Relaxed structures: Mg2HgZnS4

In Mg2HgZnS4, every Hg atom was replaced by Cd or Pb. Each began in the structure of Mg2HgZnS4, and the atoms and the lattice relaxed within its symmetry.

Mg2HgZnS4 (P3m1), relaxed in HSE06 (VASP):
{"group": "P3m1", "cell": {"a": 4.007, "c": 13.096}, "sites": [["Hg", "1a", 0, 0, 0.7577], ["Mg", "1b", "1/3", "2/3", 0.493], ["Mg", "1c", "2/3", "1/3", 0.2457], ["S", "1a", 0, 0, 0.9519], ["S", "1b", "1/3", "2/3", 0.1848], ["S", "1b", "1/3", "2/3", 0.6796], ["S", "1c", "2/3", "1/3", 0.4322], ["Zn", "1b", "1/3", "2/3", 0.0051]]}

Mg2HgZnS4 (P3m1), relaxed in PBEsol (VASP):
{"group": "P3m1", "cell": {"a": 3.981, "c": 13.045}, "sites": [["Hg", "1a", 0, 0, 0.7594], ["Mg", "1b", "1/3", "2/3", 0.4937], ["Mg", "1c", "2/3", "1/3", 0.2447], ["S", "1a", 0, 0, 0.9528], ["S", "1b", "1/3", "2/3", 0.1827], ["S", "1b", "1/3", "2/3", 0.6807], ["S", "1c", "2/3", "1/3", 0.4316], ["Zn", "1b", "1/3", "2/3", 0.0044]]}

Mg2HgZnS4 (P3m1), relaxed in SCAN+rVV10 (VASP):
{"group": "P3m1", "cell": {"a": 3.971, "c": 13.039}, "sites": [["Hg", "1a", 0, 0, 0.7599], ["Mg", "1b", "1/3", "2/3", 0.4933], ["Mg", "1c", "2/3", "1/3", 0.2453], ["S", "1a", 0, 0, 0.9529], ["S", "1b", "1/3", "2/3", 0.1832], ["S", "1b", "1/3", "2/3", 0.6794], ["S", "1c", "2/3", "1/3", 0.4317], ["Zn", "1b", "1/3", "2/3", 0.0043]]}

Mg2CdZnS4 (P3m1), relaxed in r2SCAN (VASP) (doubtful: two programs disagree under PBEsol):
{"group": "P3m1", "cell": {"a": 3.987, "c": 13.072}, "sites": [["Cd", "1a", 0, 0, 0.7573], ["Mg", "1b", "1/3", "2/3", 0.494], ["Mg", "1c", "2/3", "1/3", 0.2454], ["S", "1a", 0, 0, 0.9517], ["S", "1b", "1/3", "2/3", 0.1838], ["S", "1b", "1/3", "2/3", 0.6806], ["S", "1c", "2/3", "1/3", 0.4321], ["Zn", "1b", "1/3", "2/3", 0.005]]}

Mg2CdZnS4 (P3m1), relaxed in SCAN+rVV10 (VASP):
{"group": "P3m1", "cell": {"a": 3.966, "c": 13.015}, "sites": [["Cd", "1a", 0, 0, 0.7575], ["Mg", "1b", "1/3", "2/3", 0.4945], ["Mg", "1c", "2/3", "1/3", 0.2456], ["S", "1a", 0, 0, 0.9515], ["S", "1b", "1/3", "2/3", 0.1833], ["S", "1b", "1/3", "2/3", 0.6809], ["S", "1c", "2/3", "1/3", 0.4325], ["Zn", "1b", "1/3", "2/3", 0.0041]]}

Mg2PbZnS4 (P3m1), unstable to distortion according to a learned potential, relaxed in PBEsol (VASP):
{"group": "P3m1", "cell": {"a": 3.987, "c": 13.979}, "sites": [["Mg", "1b", "1/3", "2/3", 0.4755], ["Mg", "1c", "2/3", "1/3", 0.2457], ["Pb", "1a", 0, 0, 0.7588], ["S", "1a", 0, 0, 0.9767], ["S", "1b", "1/3", "2/3", 0.1929], ["S", "1b", "1/3", "2/3", 0.6534], ["S", "1c", "2/3", "1/3", 0.4229], ["Zn", "1b", "1/3", "2/3", 0.0242]]}

Mg2PbZnS4 (P3m1), unstable to distortion according to a learned potential, relaxed in r2SCAN (VASP):
{"group": "P3m1", "cell": {"a": 3.999, "c": 14.067}, "sites": [["Mg", "1b", "1/3", "2/3", 0.4743], ["Mg", "1c", "2/3", "1/3", 0.2463], ["Pb", "1a", 0, 0, 0.7574], ["S", "1a", 0, 0, 0.9776], ["S", "1b", "1/3", "2/3", 0.1946], ["S", "1b", "1/3", "2/3", 0.6515], ["S", "1c", "2/3", "1/3", 0.4229], ["Zn", "1b", "1/3", "2/3", 0.0255]]}

Mg2PbZnS4 (P3m1), unstable to distortion according to a learned potential, relaxed in SCAN+rVV10 (VASP):
{"group": "P3m1", "cell": {"a": 3.974, "c": 14.012}, "sites": [["Mg", "1b", "1/3", "2/3", 0.4744], ["Mg", "1c", "2/3", "1/3", 0.2459], ["Pb", "1a", 0, 0, 0.7583], ["S", "1a", 0, 0, 0.9778], ["S", "1b", "1/3", "2/3", 0.1941], ["S", "1b", "1/3", "2/3", 0.6516], ["S", "1c", "2/3", "1/3", 0.4223], ["Zn", "1b", "1/3", "2/3", 0.0256]]}

Mg2PbZnS4 (P3m1), held on the lattice of Mg2HgZnS4, relaxed in HSE06 (VASP):
{"group": "P3m1", "cell": {"a": 4.007, "c": 13.096}, "sites": [["Mg", "1b", "1/3", "2/3", 0.4664], ["Mg", "1c", "2/3", "1/3", 0.2445], ["Pb", "1a", 0, 0, 0.7559], ["S", "1a", 0, 0, 0.9811], ["S", "1b", "1/3", "2/3", 0.2011], ["S", "1b", "1/3", "2/3", 0.6505], ["S", "1c", "2/3", "1/3", 0.4271], ["Zn", "1b", "1/3", "2/3", 0.0234]]}

Mg2PbZnS4 (P3m1), held on the lattice of Mg2HgZnS4, relaxed in PBEsol (VASP):
{"group": "P3m1", "cell": {"a": 3.981, "c": 13.045}, "sites": [["Mg", "1b", "1/3", "2/3", 0.4676], ["Mg", "1c", "2/3", "1/3", 0.2435], ["Pb", "1a", 0, 0, 0.7582], ["S", "1a", 0, 0, 0.9815], ["S", "1b", "1/3", "2/3", 0.1988], ["S", "1b", "1/3", "2/3", 0.6516], ["S", "1c", "2/3", "1/3", 0.4266], ["Zn", "1b", "1/3", "2/3", 0.0222]]}

Mg2PbZnS4 (P3m1), held on the lattice of Mg2HgZnS4, relaxed in r2SCAN (VASP):
{"group": "P3m1", "cell": {"a": 3.993, "c": 13.115}, "sites": [["Mg", "1b", "1/3", "2/3", 0.4673], ["Mg", "1c", "2/3", "1/3", 0.2441], ["Pb", "1a", 0, 0, 0.7574], ["S", "1a", 0, 0, 0.9817], ["S", "1b", "1/3", "2/3", 0.1996], ["S", "1b", "1/3", "2/3", 0.6504], ["S", "1c", "2/3", "1/3", 0.4263], ["Zn", "1b", "1/3", "2/3", 0.0232]]}

Mg2PbZnS4 (P3m1), held on the lattice of Mg2HgZnS4, relaxed in SCAN+rVV10 (VASP):
{"group": "P3m1", "cell": {"a": 3.971, "c": 13.036}, "sites": [["Mg", "1b", "1/3", "2/3", 0.4672], ["Mg", "1c", "2/3", "1/3", 0.2434], ["Pb", "1a", 0, 0, 0.758], ["S", "1a", 0, 0, 0.982], ["S", "1b", "1/3", "2/3", 0.1996], ["S", "1b", "1/3", "2/3", 0.6505], ["S", "1c", "2/3", "1/3", 0.426], ["Zn", "1b", "1/3", "2/3", 0.0233]]}
